Tetragonal CdY3Al2 from first principles

This crystal was modelled from MgY3Ga2 (P4/mmm) by replacing Ga by Al, then replacing Mg by Cd.

Method
Our DFT code relaxed the cell in r2SCAN, with our DFT code's soft PAW datasets, plane waves to 500 eV, Gaussian smearing of 0.1 eV. A copy was also relaxed with the hybrid HSE06 (our DFT code), PBEsol (our DFT code) and the machine-learned potential PET-OMat-S.

Computing times, on virtual CPUs of a shared AMD EPYC server
Method | k-points | One run
r2SCAN (our DFT code) | 10×10×3 | 44 s on 1 CPU
r2SCAN (VASP) | 10×10×3 | not given
PBEsol (our DFT code) | 10×10×3 | 37 s on 1 CPU
OFR2 (VASP) | 10×10×3 | not given
r2SCAN+SOC (our DFT code) | 10×10×3 | 74 s on 1 CPU
HISS (our DFT code) | 10×10×3 | 86 s on 4 CPUs
HSE06 (our DFT code) | 10×10×3 | 71 s on 4 CPUs
PET-OMat-S | n/a | under 1 s on 1 CPU
One run is the wall time to compute the 6-atom cell from scratch, at fixed geometry with those k-points, plus any analysis of its bands, orbitals and charges, which differs between methods.

HSE06 tends to make a metal's bands too wide and its moments too large, so a GGA is often nearer to measurement. The density of states is a broadened average over interpolated bands, and can be 20% or more from the value at the Fermi level itself.

Structure
data_CdY3Al2
_symmetry_space_group_name_H-M 'P4/mmm'
_symmetry_Int_Tables_number 123
_cell_length_a 3.619
_cell_length_b 3.619
_cell_length_c 11.116
_cell_angle_alpha 90
_cell_angle_beta 90
_cell_angle_gamma 90
loop_
_atom_site_label
_atom_site_fract_x
_atom_site_fract_y
_atom_site_fract_z
Cd1 0.5 0.5 0.5
Al1 0.5 0.5 0.1644
Y1 0 0 0
Y2 0 0 0.3253

Properties
Method | Formation energy (eV/atom) | Volume per atom (Å³) | Bulk modulus (GPa) | Density of states within 0.4 eV of E_F (states/eV per atom)
r2SCAN | −0.452 | 24.27 | n/a | 0.49
HSE06 | −0.473 | 24.27 | n/a | 0.39
PBEsol | −0.423 | 23.46 | 66 | 0.57
PET-OMat-S | −0.414 | 24.36 | 61 | n/a

It has no band gap in r2SCAN, and the states at the Fermi level are mainly Y d. It has none in HISS or HSE06 either.

Stability
At 0 K, PBEsol finds no imaginary vibration at the zone centre.